Relaxed structures: KLi2BN2

Biaxial strain was applied to KLi2BN2 in the (110) plane. Positive strain is tensile. Indices refer to the conventional cell of the ordered crystal (I4/mmm). The atoms and the rest of the lattice relaxed, so that the only stress is the imposed one.

KLi2BN2 (I4/mmm), +0.5% biaxial strain in the (110) plane, relaxed in LDA (VASP):
{"group": "Fmmm", "cell": {"a": 5.404, "b": 5.439, "c": 9.038}, "sites": [["B", "4a", 0, 0, 0], ["K", "4b", 0, 0, 0.5], ["Li", "8f", 0.25, 0.25, 0.25], ["N", "8i", 0, 0, 0.1479]]}

KLi2BN2 (I4/mmm), +1% biaxial strain in the (110) plane, relaxed in LDA (VASP):
{"group": "Fmmm", "cell": {"a": 5.396, "b": 5.467, "c": 9.083}, "sites": [["B", "4a", 0, 0, 0], ["K", "4b", 0, 0, 0.5], ["Li", "8f", 0.25, 0.25, 0.25], ["N", "8i", 0, 0, 0.1473]]}

KLi2BN2 (I4/mmm), +1.5% biaxial strain in the (110) plane, relaxed in LDA (VASP):
{"group": "Fmmm", "cell": {"a": 5.388, "b": 5.494, "c": 9.128}, "sites": [["B", "4a", 0, 0, 0], ["K", "4b", 0, 0, 0.5], ["Li", "8f", 0.25, 0.25, 0.25], ["N", "8i", 0, 0, 0.1467]]}

KLi2BN2 (I4/mmm), +1.5% biaxial strain in the (110) plane, other dimensions held, relaxed in LDA (VASP):
{"group": "Fmmm", "cell": {"a": 5.412, "b": 5.494, "c": 9.128}, "sites": [["B", "4a", 0, 0, 0], ["K", "4b", 0, 0, 0.5], ["Li", "8f", 0.25, 0.25, 0.25], ["N", "8i", 0, 0, 0.1467]]}
